Hf2AuIn (I4/mmm)

Hf2AuIn was built from Ta2AuAl (Immm) by replacing Ta by Hf, then replacing Al by In.

Structure relaxed by r2SCAN in the program VASP. Also run on that structure: RPA@r2SCAN (VASP). Relaxed separately: PBEsol (VASP) and the machine-learned potential PET-OMat-S.

Computing times, on virtual CPUs of a shared AMD EPYC server
Method | k-points | One run
r2SCAN (VASP) | 10×10×10 | not given
r2SCAN (GPAW) | 10×10×10 | 4.1 min on 4 CPUs
PBEsol (VASP) | 10×10×10 | not given
TPSS (VASP) | 10×10×10 | not given
RPA@r2SCAN (VASP) | n/a | not given
PET-OMat-S | n/a | under 1 s on 1 CPU
One run is the wall time to compute the 4-atom cell from scratch, at fixed geometry with those k-points, plus any analysis of its bands, orbitals and charges, which differs between methods. The RPA's time for a cell covers about twenty starts of its program, on the primitive cell and several k-meshes, which count as one run.

The RPA's numerical error is about 5 meV per atom in a crystal with a clear gap and 15 in one without, or at times three times that, so it doesn't resolve smaller differences. The density of states is a broadened average over interpolated bands, and can be 20% or more from the value at the Fermi level itself. The k-mesh alone can make changes of about 3% in the density of states, so its trend here is hardly resolved.

The crystal is tetragonal (I4/mmm). Its primitive cell in POSCAR format:
Hf2AuIn
1.0
-4.3395 0 0
0 4.3395 0
2.1698 -2.1698 -4.2405
In Hf Au
1 2 1
Direct
0 0.5 0
0.75 0.75 0.5
0.25 0.25 0.5
0.5 0 0

Property | Method and value
Formation energy (eV/atom) | r2SCAN gives −0.350, PBEsol gives −0.357, RPA@r2SCAN gives −0.273, PET-OMat-S gives −0.286
Volume per atom (Å³) | r2SCAN gives 19.96, PBEsol gives 19.49, PET-OMat-S gives 20.26
Bulk modulus (GPa) | PET-OMat-S gives 115
Density of states within 0.4 eV of E_F (states/eV per atom) | r2SCAN gives 0.79, PBEsol gives 0.83

It has no band gap in r2SCAN, and the states at the Fermi level are mainly Hf d.

At 0 K, PET-OMat-S finds no imaginary vibration in a supercell of 32 atoms.